Relaxed structures: ZnTe

Hydrostatic pressure was applied to ZnTe. The atoms and the lattice relaxed at each pressure.

ZnTe (Pnma), relaxed in r2SCAN (VASP):
{"group": "Pnma", "cell": {"a": 8.933, "b": 4.275, "c": 6.479}, "sites": [["Te", "4c", 0.1167, 0.75, 0.2066], ["Zn", "4c", 0.177, 0.25, 0.989]]}

ZnTe (Pnma), relaxed in PBEsol (VASP):
{"group": "Pnma", "cell": {"a": 8.848, "b": 4.238, "c": 6.253}, "sites": [["Te", "4c", 0.107, 0.75, 0.2236], ["Zn", "4c", 0.1769, 0.25, 0.0029]]}

ZnTe (Pnma), at 0.5 GPa, relaxed in r2SCAN (VASP):
{"group": "Pnma", "cell": {"a": 8.908, "b": 4.25, "c": 6.304}, "sites": [["Te", "4c", 0.1096, 0.75, 0.2215], ["Zn", "4c", 0.1776, 0.25, 0.0009]]}

ZnTe (Pnma), at 0.5 GPa, relaxed in PBEsol (VASP):
{"group": "Pnma", "cell": {"a": 8.79, "b": 4.222, "c": 6.025}, "sites": [["Te", "4c", 0.0983, 0.75, 0.244], ["Zn", "4c", 0.1763, 0.25, 0.02]]}

ZnTe (Pnma), at 1 GPa, relaxed in r2SCAN (VASP):
{"group": "Pnma", "cell": {"a": 8.838, "b": 4.24, "c": 6.136}, "sites": [["Te", "4c", 0.1026, 0.75, 0.2387], ["Zn", "4c", 0.1786, 0.25, 0.0192]]}

ZnTe (Pnma), at 1 GPa, relaxed in PBEsol (VASP):
{"group": "Pnma", "cell": {"a": 8.727, "b": 4.213, "c": 5.926}, "sites": [["Te", "4c", 0.0945, 0.75, 0.2527], ["Zn", "4c", 0.1759, 0.25, 0.0276]]}

ZnTe (Pnma), at 2 GPa, relaxed in r2SCAN (VASP):
{"group": "Pnma", "cell": {"a": 8.738, "b": 4.22, "c": 6.006}, "sites": [["Te", "4c", 0.098, 0.75, 0.2482], ["Zn", "4c", 0.1763, 0.25, 0.025]]}

ZnTe (Pnma), at 2 GPa, relaxed in PBEsol (VASP):
{"group": "Pnma", "cell": {"a": 8.628, "b": 4.198, "c": 5.818}, "sites": [["Te", "4c", 0.0904, 0.75, 0.2611], ["Zn", "4c", 0.1751, 0.25, 0.0346]]}
